HfTi2SiO8 (Pm)

This crystal was derived from HfSn2SiO8 (Pm; itself made from SnO2 by substitution) by replacing Sn by Ge, then replacing Ge by Ti.

Method
We optimised the atoms and lattice with plane-wave PBEsol, keeping the symmetry. We then ran the hybrid PBE0 on the result. For comparison we relaxed it with the machine-learned potential MACE-MPA-0.

Computing times, on virtual CPUs of a shared Intel Xeon (Granite Rapids) server
Method | k-points | One run
PBEsol | 6×9×3 | 1.7 min on 1 CPU
r2SCAN | 6×9×3 | 68 s on 1 CPU
PBE0 | 3×5×2 | 4.7 min on 1 CPU
MACE-MPA-0 | n/a | under 1 s on 1 CPU
One run is the wall time to compute the 12-atom cell from scratch, at fixed geometry with those k-points, plus any analysis of its bands, orbitals and charges, which differs between methods.

Structure
data_HfTi2SiO8
_symmetry_space_group_name_H-M 'Pm'
_symmetry_Int_Tables_number 6
_cell_length_a 4.548
_cell_length_b 2.952
_cell_length_c 9.151
_cell_angle_alpha 90
_cell_angle_beta 90.8
_cell_angle_gamma 90
loop_
_atom_site_label
_atom_site_fract_x
_atom_site_fract_y
_atom_site_fract_z
O1 0.2157 0.5 0.6089
O2 0.7702 0.5 0.8795
O3 0.3209 0 0.8312
O4 0.6818 0 0.6529
O5 0.2088 0.5 0.0966
O6 0.8148 0.5 0.4131
O7 0.3046 0 0.354
O8 0.6959 0 0.1616
Si1 0.4963 0.5 0.7424
Ti1 0.4984 0.5 0.2585
Ti2 0.9967 0 0.512
Hf1 0.996 0 0.9893

Hf has 6 O at 2.01 to 2.10 Å; Ti has 6 O at 1.91 to 2.03 Å; Si has 6 O at 1.75 to 1.89 Å.

Properties
Band gap (eV): PBEsol gives 1.77, PBE0 gives 4.16
Formation energy (eV/atom): PBEsol gives −3.050, MACE-MPA-0 gives −3.138
Volume per atom (Å³): PBEsol gives 10.24, MACE-MPA-0 gives 10.47
Harmonic-mean electron mass (m_e): PBEsol gives 1.062
Harmonic-mean hole mass (m_e): PBEsol gives 1.85

In PBEsol the gap is direct; the valence edge is mainly O p; the conduction edge is mainly Ti d.

Stability
At 0 K, MACE-MPA-0 finds it unstable, with imaginary vibration at the zone centre (down to 62i cm⁻¹).